Relaxed structures: In5N2P3

Biaxial strain was applied to In5N2P3 in the (11-20) plane. Positive strain is tensile. Indices refer to the conventional cell of the ordered crystal (R3m). The atoms and the rest of the lattice relaxed, so that the only stress is the imposed one.

In5N2P3 (Cm), -1% biaxial strain in the (11-20) plane, relaxed in r2SCAN:
{"group": "Cm", "cell": {"a": 6.708, "b": 3.946, "c": 16.184, "beta": 97.93}, "sites": [["In", "2a", 0.0031, 0, 0.0011], ["In", "2a", 0.0945, 0.5, 0.7803], ["In", "2a", 0.2046, 0, 0.611], ["In", "2a", 0.2969, 0.5, 0.3906], ["In", "2a", 0.4069, 0, 0.221], ["N", "2a", 0.2493, 0, 0.7459], ["N", "2a", 0.4516, 0, 0.3557], ["P", "2a", 0.0496, 0, 0.1577], ["P", "2a", 0.146, 0.5, 0.9385], ["P", "2a", 0.3475, 0.5, 0.5483]]}

In5N2P3 (Cm), -1% biaxial strain in the (11-20) plane, relaxed in PBEsol:
{"group": "Cm", "cell": {"a": 6.674, "b": 3.927, "c": 16.14, "beta": 97.91}, "sites": [["In", "2a", 0.0033, 0, 0.0012], ["In", "2a", 0.0947, 0.5, 0.7799], ["In", "2a", 0.2048, 0, 0.6113], ["In", "2a", 0.297, 0.5, 0.3904], ["In", "2a", 0.4069, 0, 0.2214], ["N", "2a", 0.2494, 0, 0.7462], ["N", "2a", 0.4515, 0, 0.356], ["P", "2a", 0.0492, 0, 0.1574], ["P", "2a", 0.1459, 0.5, 0.9382], ["P", "2a", 0.3474, 0.5, 0.5481]]}

In5N2P3 (Cm), -2% biaxial strain in the (11-20) plane, relaxed in r2SCAN:
{"group": "Cm", "cell": {"a": 6.64, "b": 3.98, "c": 16.02, "beta": 97.93}, "sites": [["In", "2a", 0.0062, 0, 0.0007], ["In", "2a", 0.0961, 0.5, 0.7799], ["In", "2a", 0.2052, 0, 0.6107], ["In", "2a", 0.2973, 0.5, 0.3902], ["In", "2a", 0.4061, 0, 0.2207], ["N", "2a", 0.2502, 0, 0.7465], ["N", "2a", 0.4513, 0, 0.3562], ["P", "2a", 0.046, 0, 0.1579], ["P", "2a", 0.1462, 0.5, 0.9386], ["P", "2a", 0.3454, 0.5, 0.5485]]}

In5N2P3 (Cm), -2% biaxial strain in the (11-20) plane, relaxed in PBEsol:
{"group": "Cm", "cell": {"a": 6.606, "b": 3.963, "c": 15.977, "beta": 97.91}, "sites": [["In", "2a", 0.0069, 0, 0.0009], ["In", "2a", 0.0966, 0.5, 0.7795], ["In", "2a", 0.2055, 0, 0.611], ["In", "2a", 0.2972, 0.5, 0.39], ["In", "2a", 0.4057, 0, 0.2211], ["N", "2a", 0.2504, 0, 0.7468], ["N", "2a", 0.451, 0, 0.3565], ["P", "2a", 0.0451, 0, 0.1577], ["P", "2a", 0.1465, 0.5, 0.9383], ["P", "2a", 0.3451, 0.5, 0.5483]]}

In5N2P3 (Cm), -3% biaxial strain in the (11-20) plane, relaxed in r2SCAN:
{"group": "Cm", "cell": {"a": 6.572, "b": 4.016, "c": 15.857, "beta": 97.93}, "sites": [["In", "2a", 0.01, 0, 0.0003], ["In", "2a", 0.0981, 0.5, 0.7795], ["In", "2a", 0.2057, 0, 0.6104], ["In", "2a", 0.2978, 0.5, 0.3898], ["In", "2a", 0.4047, 0, 0.2204], ["N", "2a", 0.2512, 0, 0.747], ["N", "2a", 0.4509, 0, 0.3568], ["P", "2a", 0.0417, 0, 0.1581], ["P", "2a", 0.1469, 0.5, 0.9389], ["P", "2a", 0.343, 0.5, 0.5488]]}

In5N2P3 (Cm), -3% biaxial strain in the (11-20) plane, relaxed in PBEsol:
{"group": "Cm", "cell": {"a": 6.539, "b": 4.0, "c": 15.814, "beta": 97.91}, "sites": [["In", "2a", 0.0115, 0, 0.0005], ["In", "2a", 0.099, 0.5, 0.7791], ["In", "2a", 0.2059, 0, 0.6106], ["In", "2a", 0.2976, 0.5, 0.3896], ["In", "2a", 0.4038, 0, 0.2207], ["N", "2a", 0.2516, 0, 0.7474], ["N", "2a", 0.4503, 0, 0.3571], ["P", "2a", 0.0401, 0, 0.1579], ["P", "2a", 0.1479, 0.5, 0.9386], ["P", "2a", 0.3425, 0.5, 0.5486]]}

In5N2P3 (Cm), -3% biaxial strain in the (11-20) plane, other dimensions held, relaxed in r2SCAN:
{"group": "Cm", "cell": {"a": 6.572, "b": 3.912, "c": 15.857, "beta": 97.93}, "sites": [["In", "2a", 0.0066, 0, 0.0008], ["In", "2a", 0.0963, 0.5, 0.7795], ["In", "2a", 0.2048, 0, 0.6109], ["In", "2a", 0.2975, 0.5, 0.39], ["In", "2a", 0.4052, 0, 0.2211], ["N", "2a", 0.2501, 0, 0.7471], ["N", "2a", 0.4511, 0, 0.357], ["P", "2a", 0.0457, 0, 0.1575], ["P", "2a", 0.1471, 0.5, 0.9379], ["P", "2a", 0.3455, 0.5, 0.548]]}

In5N2P3 (Cm), -3% biaxial strain in the (11-20) plane, other dimensions held, relaxed in PBEsol:
{"group": "Cm", "cell": {"a": 6.539, "b": 3.892, "c": 15.814, "beta": 97.91}, "sites": [["In", "2a", 0.0075, 0, 0.001], ["In", "2a", 0.0964, 0.5, 0.7791], ["In", "2a", 0.205, 0, 0.6112], ["In", "2a", 0.2974, 0.5, 0.3898], ["In", "2a", 0.4048, 0, 0.2215], ["N", "2a", 0.2501, 0, 0.7474], ["N", "2a", 0.4509, 0, 0.3574], ["P", "2a", 0.045, 0, 0.1573], ["P", "2a", 0.1476, 0.5, 0.9375], ["P", "2a", 0.3453, 0.5, 0.5477]]}
